Relaxed structures: GaAl2N3

In GaAl2N3, one N atom in 18 (site 1 of 4) was replaced by C, O or P. All runs used one cell of 36 atoms, in which the atoms and the lattice relaxed.

GaAl2N3 (C2/m), relaxed in r2SCAN:
{"group": "C2/m", "cell": {"a": 12.635, "b": 2.9, "c": 5.805, "beta": 103.28}, "sites": [["Al", "4i", 0.0005, 0, 0.2525], ["Al", "4i", 0.1659, 0.5, 0.5817], ["Ga", "4i", 0.1667, 0.5, 0.0845], ["N", "2b", 0, 0.5, 0], ["N", "2d", 0, 0.5, 0.5], ["N", "4i", 0.1644, 0, 0.8239], ["N", "4i", 0.1661, 0, 0.3411]]}

C substituting for N (site 1 of 4) in GaAl2N3 (C2/m), 1 in 18, relaxed in r2SCAN:
36
Lattice="-1.3359 -2.9026 5.6613 6.3507 -4.359 -0.0014 6.3488 4.3562 0.0019" pbc="T T T"
N 6.353 -0.003 0.001
Ga 8.353 -2.924 0.497
Ga 2.002 -1.438 0.491
Ga 8.355 0.001 0.484
N 4.058 -1.468 0.985
N 10.379 -0.001 1.001
N 4.055 1.467 0.99
Al 6.017 -4.358 1.429
Al 6.021 -1.451 1.43
Al 6.02 1.451 1.426
N 8.001 -1.433 1.943
C 1.67 0 1.899
N 8.004 1.433 1.923
Al 3.686 -2.908 2.366
Al 10.034 -1.449 2.369
Al 3.685 -0.002 2.364
N 5.67 -2.896 2.843
N 12.015 -1.464 2.835
N 5.676 0 2.829
Al 7.672 -2.897 3.3
Al 1.325 -1.459 3.297
Al 7.676 0.003 3.299
N 3.36 -4.354 3.726
N 9.709 -2.897 3.743
N 3.368 -1.464 3.736
Al 5.341 -4.359 4.236
Al 5.345 -1.45 4.236
Al 5.346 1.451 4.232
N 0.994 -2.904 4.628
N 7.329 -4.365 4.689
N 7.334 -1.447 4.674
Ga 3.008 -2.906 5.182
Ga 9.356 -1.448 5.185
Ga 3.007 -0.001 5.183
N 5.002 -5.799 5.647
N 5 -0.007 5.642

C substituting for N (site 1 of 4) in GaAl2N3 (C2/m), 1 in 18, relaxed in PBEsol:
36
Lattice="-1.3369 -2.9067 5.6686 6.3582 -4.3649 -0.0006 6.356 4.3617 0.0022" pbc="T T T"
N 6.36 -0.004 0.002
Ga 8.364 -2.929 0.498
Ga 2.006 -1.439 0.492
Ga 8.367 0 0.485
N 4.064 -1.469 0.987
N 10.391 -0.002 1.003
N 4.06 1.468 0.992
Al 6.025 -4.364 1.429
Al 6.031 -1.454 1.431
Al 6.03 1.454 1.428
N 8.011 -1.436 1.947
C 1.673 0 1.9
N 8.014 1.435 1.926
Al 3.689 -2.912 2.368
Al 10.043 -1.452 2.371
Al 3.691 -0.002 2.368
N 5.677 -2.901 2.847
N 12.029 -1.466 2.84
N 5.683 0 2.834
Al 7.682 -2.904 3.305
Al 1.329 -1.46 3.301
Al 7.685 0.002 3.305
N 3.363 -4.36 3.731
N 9.72 -2.901 3.749
N 3.371 -1.467 3.742
Al 5.346 -4.365 4.242
Al 5.35 -1.453 4.243
Al 5.351 1.453 4.24
N 0.996 -2.908 4.635
N 7.337 -4.372 4.697
N 7.343 -1.449 4.682
Ga 3.011 -2.911 5.19
Ga 9.365 -1.451 5.192
Ga 3.009 -0.001 5.189
N 5.008 -5.807 5.655
N 5.005 -0.007 5.651

C substituting for N (site 1 of 4) in GaAl2N3 (C2/m), 1 in 18, relaxed in HSE06:
36
Lattice="-1.3337 -2.9 5.6571 6.3346 -4.3493 0.0002 6.3335 4.3478 -0.0016" pbc="T T T"
N 6.337 -0.003 0.001
Ga 8.332 -2.903 0.484
Ga 1.996 -1.43 0.491
Ga 8.334 0.007 0.48
N 4.05 -1.465 0.982
N 10.353 -0.002 0.997
N 4.037 1.462 0.987
Al 6.003 -4.348 1.43
Al 6.003 -1.45 1.429
Al 6.006 1.449 1.424
N 7.98 -1.433 1.936
C 1.665 0.003 1.898
N 7.985 1.432 1.92
Al 3.677 -2.901 2.366
Al 10.008 -1.446 2.365
Al 3.672 -0.002 2.361
N 5.652 -2.89 2.842
N 5.662 0 2.825
N 5.655 2.889 2.83
Al 7.651 -2.896 3.296
Al 1.322 -1.468 3.307
Al 7.656 -0.002 3.297
N 3.351 -4.348 3.725
N 9.689 -2.889 3.742
N 3.352 -1.463 3.733
Al 5.326 -4.35 4.23
Al 5.329 -1.45 4.23
Al 5.33 1.445 4.227
N 0.99 -2.904 4.628
N 7.31 -4.361 4.684
N 7.316 -1.449 4.669
Ga 3.003 -2.907 5.181
Ga 9.333 -1.449 5.179
Ga 3.003 -0.002 5.175
N 4.995 -5.791 5.645
N 4.985 -0.015 5.636

O substituting for N (site 1 of 4) in GaAl2N3 (C2/m), 1 in 18, relaxed in r2SCAN:
36
Lattice="-1.3409 -2.9116 5.6872 6.3586 -4.3647 -0.0011 6.3598 4.3666 -0.0026" pbc="T T T"
N 6.372 -2.925 0.02
N 6.375 2.925 0.022
Ga 8.392 -2.843 0.414
Ga 2.031 -1.514 0.413
Ga 8.369 -0.001 0.483
N 4.012 -1.439 1.025
N 10.38 0.001 1.012
N 4.017 1.442 1.022
Al 5.974 -4.366 1.428
Al 6.037 -1.465 1.431
Al 6.037 1.467 1.434
N 8.004 -1.473 1.943
O 1.58 -0.002 2.031
N 8.004 1.475 1.951
Al 3.678 -2.904 2.378
Al 10.042 -1.461 2.376
Al 3.78 0.001 2.394
N 5.694 -2.915 2.833
N -0.664 -1.451 2.843
N 5.703 0 2.847
Al 7.682 -2.887 3.327
Al 1.324 -1.479 3.325
Al 7.694 -0.001 3.298
N 3.37 -4.367 3.738
N 9.722 -2.922 3.719
N 3.363 -1.442 3.726
Al 5.343 -4.357 4.233
Al 5.346 -1.469 4.247
Al 5.357 1.46 4.261
N 7.337 -4.36 4.647
N 0.974 -2.914 4.693
N 7.337 -1.461 4.661
Ga 3.016 -2.914 5.214
Ga 9.381 -1.457 5.195
Ga 3.019 0.005 5.192
N 5.023 -2.908 5.684

O substituting for N (site 1 of 4) in GaAl2N3 (C2/m), 1 in 18, relaxed in PBEsol:
36
Lattice="-1.3425 -2.9161 5.6939 6.3651 -4.3718 -0.0015 6.3662 4.3735 -0.0028" pbc="T T T"
N 6.38 -2.93 0.019
N 6.383 2.929 0.022
Ga 8.401 -2.849 0.415
Ga 2.034 -1.516 0.414
Ga 8.378 -0.001 0.483
N 4.016 -1.442 1.024
N 10.391 0.001 1.01
N 4.02 1.445 1.022
Al 5.983 -4.373 1.428
Al 6.043 -1.466 1.432
Al 6.043 1.468 1.435
N 8.013 -1.476 1.944
O 1.591 -0.001 2.031
N 8.014 1.478 1.953
Al 3.683 -2.91 2.38
Al 10.053 -1.462 2.378
Al 3.774 0.001 2.394
N 5.701 -2.92 2.835
N -0.663 -1.453 2.845
N 5.709 0 2.85
Al 7.691 -2.891 3.332
Al 1.327 -1.483 3.332
Al 7.703 -0.001 3.302
N 3.373 -4.375 3.743
N 9.731 -2.926 3.725
N 3.365 -1.445 3.731
Al 5.347 -4.365 4.24
Al 5.35 -1.469 4.252
Al 5.359 1.462 4.264
N 7.344 -4.367 4.652
N 0.974 -2.919 4.702
N 7.344 -1.463 4.667
Ga 3.018 -2.919 5.218
Ga 9.389 -1.459 5.201
Ga 3.02 0.005 5.2
N 5.028 -2.913 5.69

O substituting for N (site 1 of 4) in GaAl2N3 (C2/m), 1 in 18, relaxed in HSE06:
36
Lattice="-1.3368 -2.9017 5.6756 6.3512 -4.358 -0.0024 6.3488 4.3546 0.0008" pbc="T T T"
N 6.365 -2.921 0.019
N 6.364 2.915 0.025
Ga 8.379 -2.843 0.415
Ga 2.028 -1.511 0.413
Ga 8.355 -0.004 0.484
N 4.007 -1.438 1.02
N 10.365 -0.003 1.009
N 4.008 1.438 1.019
Al 5.968 -4.358 1.424
Al 6.028 -1.463 1.429
Al 6.026 1.462 1.434
N 7.994 -1.472 1.938
N 7.993 1.472 1.948
O 1.581 0.001 2.023
Al 3.675 -2.899 2.373
Al 10.029 -1.46 2.373
Al 3.773 0.001 2.391
N 5.687 -2.909 2.827
N -0.662 -1.446 2.837
N 5.696 -0.001 2.843
Al 7.672 -2.882 3.321
Al 1.323 -1.474 3.319
Al 7.684 -0.002 3.293
N 3.367 -4.358 3.732
N 9.71 -2.918 3.716
N 3.359 -1.439 3.722
Al 5.339 -4.348 4.225
Al 5.341 -1.465 4.24
Al 5.349 1.457 4.254
N 7.33 -4.351 4.639
N 0.975 -2.904 4.687
N 7.329 -1.457 4.655
Ga 3.015 -2.906 5.202
Ga 9.37 -1.455 5.186
Ga 3.016 0.006 5.184
N 5.018 -2.901 5.673

P substituting for N (site 1 of 4) in GaAl2N3 (C2/m), 1 in 18, relaxed in r2SCAN:
36
Lattice="-1.3539 -2.9461 5.7358 6.4299 -4.4216 -0.0015 6.4311 4.4232 0.0021" pbc="T T T"
N 6.449 -0.003 0.007
Ga 8.473 -2.812 0.414
Ga 2.04 -1.566 0.362
Ga 8.451 0 0.534
N 4.149 -1.502 0.995
N 10.477 0.008 1.019
N 4.141 1.504 1.003
Al 5.917 -4.433 1.427
Al 6.114 -1.497 1.44
Al 6.104 1.505 1.424
P 1.706 0.004 1.903
N 8.097 1.442 1.938
N 8.097 -1.437 1.995
Al 3.71 -2.927 2.408
Al 10.151 -1.496 2.42
Al 3.916 0.005 2.416
N 5.719 -2.929 2.898
N 12.15 -1.49 2.885
N 5.769 -0.006 2.873
Al 7.78 0.013 3.305
Al 1.316 -1.621 3.409
Al 7.739 -2.824 3.456
N 3.394 -4.414 3.77
N 9.849 -2.92 3.825
N 3.408 -1.511 3.803
Al 5.389 -4.408 4.268
Al 5.363 -1.499 4.301
Al 5.407 1.486 4.324
N 1.006 -2.989 4.668
N 7.422 -1.461 4.739
N 7.423 -4.405 4.767
Ga 9.527 -1.441 5.247
Ga 3.055 -0.011 5.205
Ga 3.058 -2.958 5.284
N 5.069 -5.862 5.704
N 5.043 -0.017 5.689

P substituting for N (site 1 of 4) in GaAl2N3 (C2/m), 1 in 18, relaxed in PBEsol:
36
Lattice="-1.3559 -2.9496 5.7424 6.4361 -4.4269 -0.0023 6.4374 4.4288 0.0016" pbc="T T T"
N 6.457 -0.004 0.007
Ga 8.486 -2.815 0.411
Ga 2.047 -1.571 0.364
Ga 8.459 -0.001 0.533
N 4.154 -1.504 0.997
N 10.48 0.008 1.017
N 4.145 1.506 1.003
Al 5.922 -4.438 1.422
Al 6.125 -1.501 1.441
Al 6.114 1.509 1.426
P 1.709 0.005 1.902
N 8.105 1.447 1.939
N 8.106 -1.441 1.998
Al 3.71 -2.928 2.409
Al 10.158 -1.499 2.419
Al 3.922 0.005 2.42
N 5.724 -2.933 2.899
N 12.162 -1.492 2.888
N 5.779 -0.005 2.879
Al 7.789 0.013 3.31
Al 1.317 -1.62 3.416
Al 7.747 -2.829 3.46
N 3.395 -4.418 3.773
N 9.855 -2.925 3.828
N 3.408 -1.511 3.807
Al 5.391 -4.413 4.27
Al 5.369 -1.5 4.306
Al 5.413 1.488 4.332
N 1.008 -2.994 4.677
N 7.427 -1.461 4.744
N 7.428 -4.411 4.766
Ga 3.056 -0.011 5.208
Ga 3.057 -2.961 5.292
Ga 9.535 -1.443 5.251
N 5.073 -5.872 5.71
N 5.046 -0.014 5.696

P substituting for N (site 1 of 4) in GaAl2N3 (C2/m), 1 in 18, relaxed in HSE06:
36
Lattice="-1.3515 -2.9408 5.7254 6.4158 -4.4135 -0.002 6.417 4.4152 0.0015" pbc="T T T"
N 6.435 -0.003 0.006
Ga 8.454 -2.807 0.41
Ga 2.035 -1.565 0.36
Ga 8.431 -0.001 0.532
N 4.138 -1.498 0.992
N 10.452 0.008 1.013
N 4.13 1.5 0.999
Al 5.902 -4.424 1.423
Al 6.101 -1.495 1.438
Al 6.091 1.503 1.422
P 1.701 0.004 1.904
N 8.079 1.44 1.933
N 8.08 -1.436 1.99
Al 3.701 -2.92 2.404
Al 10.128 -1.494 2.414
Al 3.909 0.005 2.412
N 5.706 -2.924 2.891
N 12.124 -1.488 2.879
N 5.759 -0.005 2.869
Al 7.763 0.013 3.298
Al 7.72 -2.817 3.449
Al 1.312 -1.621 3.403
N 3.386 -4.406 3.764
N 9.828 -2.915 3.818
N 3.399 -1.507 3.797
Al 5.378 -4.4 4.258
Al 5.352 -1.496 4.292
Al 5.395 1.484 4.316
N 1.005 -2.983 4.664
N 7.406 -1.459 4.73
N 7.406 -4.395 4.757
Ga 9.507 -1.439 5.236
Ga 3.048 -0.01 5.193
Ga 3.052 -2.952 5.276
N 5.059 -5.853 5.694
N 5.033 -0.016 5.678
